Computed properties of NbV4Ni (F-43m)

This crystal was derived from NbFe4Co (F-43m) by replacing Fe by V, then replacing Co by Ni.

How was it computed?
Structure relaxed by r2SCAN in our DFT code. Also run on that structure: the hybrid HSE06 (our DFT code). Relaxed separately: PBEsol (our DFT code) and the machine-learned potential PET-OMat-S.

Computing times, on virtual CPUs of a shared Intel Xeon server
Method | k-points | One run
r2SCAN (our DFT code) | 10×10×10 | 74 s on 1 CPU
r2SCAN (GPAW) | 10×10×10 | not given
PBEsol (our DFT code) | 10×10×10 | 36 s on 1 CPU
r2SCAN+rVV10 (our DFT code) | 10×10×10 | 2.1 min on 1 CPU
HSE06 (our DFT code) | 8×8×8 | 2.7 min on 6 CPUs
HISS (our DFT code) | 8×8×8 | 80 s on 6 CPUs
PET-OMat-S | n/a | under 1 s on 1 CPU
One run is the wall time to compute the 6-atom cell from scratch, at fixed geometry with those k-points, plus any analysis of its bands, orbitals and charges, which differs between methods.

The properties listed below are for a state with no moment on Ni. HSE06 tends to make a metal's bands too wide and its moments too large, so a GGA is often nearer to measurement. The density of states is a broadened average over interpolated bands, and can be 20% or more from the value at the Fermi level itself.

Where are the atoms?
The crystal is cubic, F-43m (No. 216), with a = 6.947 Å. Its sites are V 16e (0.126, 0.126, 0.626); Ni 4c (1/4, 1/4, 1/4); Nb 4a (0, 0, 0).

What does the calculation predict?
Formation energy (eV/atom): r2SCAN gives 0.183, PBEsol gives 0.159, PET-OMat-S gives 0.155
Volume per atom (Å³): r2SCAN gives 13.97, PBEsol gives 13.66, PET-OMat-S gives 14.18
Bulk modulus (GPa): PBEsol gives 183, PET-OMat-S gives 163
Density of states at E_F (states/eV per atom): r2SCAN gives 1.36, HSE06 gives 1.02, PBEsol gives 1.38
Shear modulus (GPa): PBEsol gives 58, PET-OMat-S gives 37
Debye temperature from elasticity (K): PBEsol gives 397, PET-OMat-S gives 322
Highest phonon at Γ (cm⁻¹): PBEsol gives 404, PET-OMat-S gives 381

It has no band gap in r2SCAN. It has none in HSE06 or HISS either.

What is known of its stability?
At 0 K, PBEsol finds no imaginary vibration at the zone centre. In r2SCAN it is unstable against its elements.